Computed properties of V8Al (I4/mmm)

The starting structure is a calculated one from the Alexandria database (agm003300308).

r2SCAN: meta-GGA DFT (VASP), gave the structure
MACE-MPA-0: machine-learned potential, relaxed for itself

Computing times, on virtual CPUs of a shared Intel Xeon server
Method | k-points | One run
r2SCAN (VASP) | 11×11×11 | not given
r2SCAN (GPAW) | 11×11×11 | 56 min on 8 CPUs
OFR2 (VASP) | 11×11×11 | not given
MACE-MPA-0 | n/a | under 1 s on 1 CPU
One run is the wall time to compute the 9-atom cell from scratch, at fixed geometry with those k-points, plus any analysis of its bands, orbitals and charges, which differs between methods.

The density of states is a broadened average over interpolated bands, and can be 20% or more from the value at the Fermi level itself.

The crystal is tetragonal (I4/mmm). Its primitive cell in fractional coordinates:
a, b, c = 3.042, 6.515, 6.515 Å; α, β, γ = 93.13°, 103.5°, 76.5°
Al 0 0 0
V 0.6727 0 0.3453
V 0.3273 0 0.6547
V 0.3273 0.3453 0
V 0.6727 0.6547 0
V 0.6645 0.3355 0.6645
V 0.3355 0.6645 0.3355
V 0 0.6645 0.6645
V 0 0.3355 0.3355

Property | r2SCAN | MACE-MPA-0
Formation energy (eV/atom) | −0.074 | −0.056
Volume per atom (Å³) | 13.57 | 13.54
Bulk modulus (GPa) | n/a | 156
Density of states at E_F (states/eV per atom) | 1.29 | n/a

It has no band gap in r2SCAN, and the states at the Fermi level are mainly V d.

At 0 K, MACE-MPA-0 finds no imaginary vibration in a supercell of 18 atoms.